Computed properties of BaLaTe2 (R-3m)

The starting structure is a calculated one from the Alexandria database (agm003184734).

Our DFT code relaxed the cell in r2SCAN, with our DFT code's soft PAW datasets, plane waves to 500 eV, Gaussian smearing of 0.1 eV. That geometry also served for the hybrid HSE06 (our DFT code). A copy was also relaxed with PBEsol (our DFT code) and the machine-learned potential MACE-MPA-0.

Computing times, on virtual CPUs of a shared AMD EPYC server
Method | k-points | One run
r2SCAN (our DFT code) | 8×8×8 | 53 s on 1 CPU
r2SCAN (VASP) | 8×8×8 | not given
PBEsol (our DFT code) | 8×8×8 | 23 s on 1 CPU
rMS-RPBEl (VASP) | 8×8×8 | not given
r2SCAN+rVV10 (our DFT code) | 8×8×8 | 22 s on 1 CPU
HSE06 (our DFT code) | 8×8×8 | 38 s on 8 CPUs
MACE-MPA-0 | n/a | under 1 s on 1 CPU
One run is the wall time to compute the 4-atom cell from scratch, at fixed geometry with those k-points, plus any analysis of its bands, orbitals and charges, which differs between methods.

The Fermi velocity is from interpolated bands, which at times puts it 10 to 20% too low. HSE06 tends to make a metal's bands too wide and its moments too large, so a GGA is often nearer to measurement. The density of states is a broadened average over interpolated bands, and can be 20% or more from the value at the Fermi level itself.

Trigonal, R-3m (No. 166, hexagonal axes), with a = 4.723 Å, c = 23.820 Å
Te 6c (0, 0, 0.2434)
Ba 3a (0, 0, 0)
La 3b (0, 0, 1/2)

Property | r2SCAN | HSE06 | PBEsol | MACE-MPA-0
Formation energy (eV/atom) | −1.950 | n/a | −1.676 | −1.691
Volume per atom (Å³) | 38.35 | n/a | 36.42 | 38.13
Bulk modulus (GPa) | n/a | n/a | 45 | 42
Density of states at E_F (states/eV per atom) | 0.52 | 0.43 | 0.50 | n/a
Shear modulus (GPa) | n/a | n/a | 23 | 23
Debye temperature from elasticity (K) | n/a | n/a | 196 | 196
Highest phonon at Γ (cm⁻¹) | n/a | n/a | 141 | 116
Mean Fermi velocity (10⁵ m/s) | 4.9 | 6.0 | 5.1 | n/a

It has no band gap in r2SCAN. It has none in HSE06 either.

At 0 K, PBEsol finds no imaginary vibration at the zone centre.